Relaxed structures: SrCuO2

Films of SrCuO2 with (100) faces were cut to different thicknesses. Each has the bulk's composition, and bare surfaces. The in-plane lattice was held at the bulk's, and all atoms relaxed.

SrCuO2 (Cmcm), relaxed in r2SCAN+D3(BJ)-ATM:
{"group": "Cmcm", "cell": {"a": 3.571, "b": 16.103, "c": 3.921}, "sites": [["Cu", "4c", 0, 0.4387, 0.75], ["O", "4c", 0, 0.3213, 0.75], ["O", "4c", 0, 0.4444, 0.25], ["Sr", "4c", 0, 0.1676, 0.75]]}

The (100) surface of SrCuO2 (Cmcm), 3.6 Å film, relaxed in r2SCAN:
16
Lattice="16.1214 0 0 0 3.9314 0 0 0 14.7888" pbc="T T F"
Sr 4.919 0.983 6.219
Sr 11.202 2.949 6.219
O 7.199 0.983 7.008
O 8.922 2.949 7.008
Cu 9.06 0.983 7.179
Cu 7.062 2.949 7.179
O 2.866 0.983 7.393
O 10.927 0.983 7.396
O 5.194 2.949 7.396
O 13.255 2.949 7.393
Cu 0.999 0.983 7.61
Cu 15.123 2.949 7.61
O 15.26 0.983 7.781
O 0.862 2.949 7.781
Sr 12.98 0.983 8.57
Sr 3.141 2.949 8.57

The (100) surface of SrCuO2 (Cmcm), 3.6 Å film, relaxed in PBEsol:
16
Lattice="16.0029 0 0 0 3.9172 0 0 0 14.7888" pbc="T T F"
Sr 4.879 0.979 6.225
Sr 11.124 2.938 6.225
O 7.144 0.979 6.959
O 8.859 2.938 6.959
Cu 8.999 0.979 7.142
Cu 7.004 2.938 7.142
O 2.857 0.979 7.397
O 10.858 0.979 7.392
O 5.145 2.938 7.392
O 13.146 2.938 7.397
Cu 0.998 0.979 7.647
Cu 15.005 2.938 7.647
O 15.146 0.979 7.83
O 0.857 2.938 7.83
Sr 12.88 0.979 8.564
Sr 3.122 2.938 8.564

The (100) surface of SrCuO2 (Cmcm), 3.6 Å film, relaxed in r2SCAN+D3(BJ)-ATM:
16
Lattice="16.1021 0 0 0 3.921 0 0 0 14.7888" pbc="T T F"
Sr 4.937 0.98 6.234
Sr 11.165 2.941 6.234
O 7.191 0.98 7.101
O 8.911 2.941 7.101
Cu 9.051 0.98 7.26
Cu 7.051 2.941 7.26
O 2.868 0.98 7.361
O 10.919 0.98 7.428
O 5.183 2.941 7.428
O 13.234 2.941 7.361
Cu 1 0.98 7.529
Cu 15.102 2.941 7.529
O 15.242 0.98 7.688
O 0.86 2.941 7.688
Sr 12.988 0.98 8.555
Sr 3.114 2.941 8.555

The (100) surface of SrCuO2 (Cmcm), 5.4 Å film, relaxed in r2SCAN:
24
Lattice="16.1214 0 0 0 3.9314 0 0 0 16.5776" pbc="T T F"
Cu 1.058 0.983 6.295
O 15.318 0.983 6.305
O 0.803 2.949 6.305
Cu 15.064 2.949 6.295
O 2.877 0.983 6.693
Sr 5.081 0.983 6.659
Sr 11.041 2.949 6.659
O 13.244 2.949 6.693
O 7.118 0.983 8.289
Cu 9.061 0.983 8.289
O 11.017 0.983 8.289
Sr 13.741 0.983 8.289
Sr 2.38 2.949 8.289
O 5.104 2.949 8.289
Cu 7.061 2.949 8.289
O 9.003 2.949 8.289
O 2.877 0.983 9.884
Sr 5.081 0.983 9.919
Sr 11.041 2.949 9.919
O 13.244 2.949 9.884
Cu 1.058 0.983 10.282
O 15.318 0.983 10.272
O 0.803 2.949 10.272
Cu 15.064 2.949 10.282

The (100) surface of SrCuO2 (Cmcm), 5.4 Å film, relaxed in PBEsol:
24
Lattice="16.0029 0 0 0 3.9172 0 0 0 16.5776" pbc="T T F"
Cu 1.059 0.979 6.307
O 15.205 0.979 6.309
O 0.798 2.938 6.309
Cu 14.944 2.938 6.307
O 2.87 0.979 6.704
Sr 5.048 0.979 6.674
Sr 10.955 2.938 6.674
O 13.133 2.938 6.704
O 7.068 0.979 8.289
Cu 9.005 0.979 8.289
O 10.95 0.979 8.289
Sr 13.646 0.979 8.289
Sr 2.357 2.938 8.289
O 5.053 2.938 8.289
Cu 6.997 2.938 8.289
O 8.935 2.938 8.289
O 2.87 0.979 9.874
Sr 5.048 0.979 9.904
Sr 10.955 2.938 9.904
O 13.133 2.938 9.874
Cu 1.059 0.979 10.27
O 15.205 0.979 10.269
O 0.798 2.938 10.269
Cu 14.944 2.938 10.27

The (100) surface of SrCuO2 (Cmcm), 5.4 Å film, relaxed in r2SCAN+D3(BJ)-ATM:
24
Lattice="16.1021 0 0 0 3.921 0 0 0 16.5776" pbc="T T F"
Cu 1.057 0.98 6.305
O 15.299 0.98 6.315
O 0.803 2.941 6.315
Cu 15.045 2.941 6.305
O 2.877 0.98 6.694
Sr 5.079 0.98 6.657
Sr 11.023 2.941 6.657
O 13.225 2.941 6.694
O 7.109 0.98 8.289
Cu 9.05 0.98 8.289
O 11.005 0.98 8.289
Sr 13.717 0.98 8.289
Sr 2.385 2.941 8.289
O 5.097 2.941 8.289
Cu 7.052 2.941 8.289
O 8.993 2.941 8.289
O 2.877 0.98 9.884
Sr 5.079 0.98 9.92
Sr 11.023 2.941 9.92
O 13.225 2.941 9.884
Cu 1.057 0.98 10.273
O 15.299 0.98 10.263
O 0.803 2.941 10.263
Cu 15.045 2.941 10.273

The (100) surface of SrCuO2 (Cmcm), 7.2 Å film, relaxed in r2SCAN:
32
Lattice="16.1214 0 0 0 3.9314 0 0 0 18.3665" pbc="T T F"
Cu 1.02 0.983 6.515
O 15.282 0.983 6.513
O 0.839 2.949 6.513
Cu 15.102 2.949 6.515
Sr 5.055 0.983 6.579
Sr 11.066 2.949 6.579
O 2.838 0.983 6.913
O 13.284 2.949 6.913
O 7.152 0.983 7.926
Cu 9.057 0.983 7.948
Cu 7.064 2.949 7.948
O 8.969 2.949 7.926
O 10.98 0.983 7.982
O 5.141 2.949 7.982
Sr 13.589 0.983 8.322
Sr 2.532 2.949 8.322
Sr 5.528 0.983 10.044
Sr 10.593 2.949 10.044
Cu 0.997 0.983 10.419
O 2.92 0.983 10.385
O 15.213 0.983 10.441
O 0.909 2.949 10.441
O 13.202 2.949 10.385
Cu 15.125 2.949 10.419
O 10.899 0.983 11.454
O 5.223 2.949 11.454
Sr 13.116 0.983 11.787
Sr 3.006 2.949 11.787
O 7.222 0.983 11.853
Cu 9.08 0.983 11.851
Cu 7.041 2.949 11.851
O 8.9 2.949 11.853

The (100) surface of SrCuO2 (Cmcm), 7.2 Å film, relaxed in PBEsol:
32
Lattice="16.0029 0 0 0 3.9172 0 0 0 18.3665" pbc="T T F"
Cu 1.021 0.979 6.521
O 15.168 0.979 6.504
O 0.834 2.938 6.504
Cu 14.982 2.938 6.521
Sr 5.027 0.979 6.601
Sr 10.976 2.938 6.601
O 2.83 0.979 6.925
O 13.173 2.938 6.925
O 7.1 0.979 7.941
O 8.903 2.938 7.941
Cu 8.999 0.979 7.959
O 10.913 0.979 7.982
O 5.09 2.938 7.982
Cu 7.004 2.938 7.959
Sr 13.494 0.979 8.312
Sr 2.509 2.938 8.312
Sr 5.493 0.979 10.055
Sr 10.51 2.938 10.055
Cu 0.998 0.979 10.407
O 2.912 0.979 10.384
O 15.101 0.979 10.425
O 0.902 2.938 10.425
O 13.091 2.938 10.384
Cu 15.005 2.938 10.407
O 10.832 0.979 11.441
O 5.171 2.938 11.441
Cu 9.022 0.979 11.846
Sr 13.028 0.979 11.766
Sr 2.975 2.938 11.766
Cu 6.981 2.938 11.846
O 7.167 0.979 11.862
O 8.836 2.938 11.862

The (100) surface of SrCuO2 (Cmcm), 7.2 Å film, relaxed in r2SCAN+D3(BJ)-ATM:
32
Lattice="16.1021 0 0 0 3.921 0 0 0 18.3665" pbc="T T F"
Cu 1.02 0.98 6.543
O 15.264 0.98 6.543
O 0.838 2.941 6.543
Cu 15.083 2.941 6.543
Sr 5.056 0.98 6.575
Sr 11.046 2.941 6.575
O 2.841 0.98 6.92
O 13.261 2.941 6.92
O 7.142 0.98 7.943
O 8.96 2.941 7.943
Cu 9.045 0.98 7.966
O 10.964 0.98 7.987
O 5.138 2.941 7.987
Cu 7.057 2.941 7.966
Sr 13.558 0.98 8.333
Sr 2.544 2.941 8.333
Sr 5.507 0.98 10.033
Sr 10.595 2.941 10.033
Cu 0.994 0.98 10.401
O 2.913 0.98 10.379
O 15.193 0.98 10.423
O 0.909 2.941 10.423
O 13.189 2.941 10.379
Cu 15.109 2.941 10.401
O 10.892 0.98 11.447
O 5.21 2.941 11.447
O 7.213 0.98 11.823
Cu 9.071 0.98 11.824
Sr 13.107 0.98 11.792
Sr 2.995 2.941 11.792
Cu 7.032 2.941 11.824
O 8.889 2.941 11.823

The (100) surface of SrCuO2 (Cmcm), 8.9 Å film, relaxed in r2SCAN:
40
Lattice="16.1214 0 0 0 3.9314 0 0 0 20.1553" pbc="T T F"
Cu 1.042 0.983 6.359
O 15.299 0.983 6.37
O 0.823 2.949 6.37
Cu 15.079 2.949 6.359
O 2.887 0.983 6.713
Sr 5.126 0.983 6.654
Sr 10.995 2.949 6.654
O 13.234 2.949 6.713
O 7.136 0.983 8.189
Cu 9.049 0.983 8.194
O 10.972 0.983 8.162
Sr 13.581 0.983 8.196
Sr 2.54 2.949 8.196
O 5.15 2.949 8.162
Cu 7.072 2.949 8.194
O 8.985 2.949 8.189
Cu 1.018 0.983 10.078
O 2.896 0.983 10.078
Sr 5.308 0.983 10.078
O 15.27 0.983 10.078
O 0.851 2.949 10.078
Sr 10.813 2.949 10.078
O 13.226 2.949 10.078
Cu 15.103 2.949 10.078
O 7.136 0.983 11.966
Cu 9.049 0.983 11.962
O 10.972 0.983 11.993
Sr 13.581 0.983 11.959
Sr 2.54 2.949 11.959
O 5.15 2.949 11.993
Cu 7.072 2.949 11.962
O 8.985 2.949 11.966
O 2.887 0.983 13.442
O 13.234 2.949 13.442
Sr 5.126 0.983 13.501
Sr 10.995 2.949 13.501
Cu 1.042 0.983 13.797
O 15.299 0.983 13.785
O 0.823 2.949 13.785
Cu 15.079 2.949 13.797

The (100) surface of SrCuO2 (Cmcm), 8.9 Å film, relaxed in PBEsol:
40
Lattice="16.0029 0 0 0 3.9172 0 0 0 20.1553" pbc="T T F"
Cu 1.043 0.979 6.376
O 15.185 0.979 6.373
O 0.818 2.938 6.373
Cu 14.96 2.938 6.376
O 2.878 0.979 6.73
Sr 5.088 0.979 6.688
Sr 10.915 2.938 6.688
O 13.125 2.938 6.73
O 7.084 0.979 8.192
Cu 8.993 0.979 8.198
O 10.907 0.979 8.168
Sr 13.491 0.979 8.201
Sr 2.512 2.938 8.201
O 5.096 2.938 8.168
Cu 7.01 2.938 8.198
O 8.919 2.938 8.192
Cu 1.019 0.979 10.078
O 2.889 0.979 10.078
Sr 5.268 0.979 10.078
O 15.157 0.979 10.078
O 0.846 2.938 10.078
Sr 10.735 2.938 10.078
O 13.114 2.938 10.078
Cu 14.984 2.938 10.078
O 7.084 0.979 11.963
Cu 8.993 0.979 11.957
O 10.907 0.979 11.987
Sr 13.491 0.979 11.955
Sr 2.512 2.938 11.955
O 5.096 2.938 11.987
Cu 7.01 2.938 11.957
O 8.919 2.938 11.963
O 2.878 0.979 13.425
O 13.125 2.938 13.425
Sr 5.088 0.979 13.468
Sr 10.915 2.938 13.468
Cu 1.043 0.979 13.78
O 15.185 0.979 13.782
O 0.818 2.938 13.782
Cu 14.96 2.938 13.78

The (100) surface of SrCuO2 (Cmcm), 8.9 Å film, relaxed in r2SCAN+D3(BJ)-ATM:
40
Lattice="16.1021 0 0 0 3.921 0 0 0 20.1553" pbc="T T F"
Cu 1.042 0.98 6.383
O 15.28 0.98 6.395
O 0.822 2.941 6.395
Cu 15.06 2.941 6.383
O 2.889 0.98 6.724
Sr 5.126 0.98 6.662
Sr 10.976 2.941 6.662
O 13.213 2.941 6.724
O 7.127 0.98 8.21
Cu 9.038 0.98 8.216
O 10.958 0.98 8.174
Sr 13.557 0.98 8.209
Sr 2.545 2.941 8.209
O 5.144 2.941 8.174
Cu 7.064 2.941 8.216
O 8.975 2.941 8.21
Cu 1.017 0.98 10.078
O 2.893 0.98 10.078
Sr 5.299 0.98 10.078
O 15.252 0.98 10.078
O 0.85 2.941 10.078
Sr 10.803 2.941 10.078
O 13.21 2.941 10.078
Cu 15.085 2.941 10.078
O 7.127 0.98 11.946
Cu 9.038 0.98 11.939
Sr 13.557 0.98 11.946
Sr 2.545 2.941 11.946
Cu 7.064 2.941 11.939
O 8.975 2.941 11.946
O 10.958 0.98 11.982
O 5.144 2.941 11.982
O 2.889 0.98 13.431
O 13.213 2.941 13.431
Sr 5.126 0.98 13.493
Sr 10.976 2.941 13.493
Cu 1.042 0.98 13.772
O 15.28 0.98 13.76
O 0.822 2.941 13.76
Cu 15.06 2.941 13.772
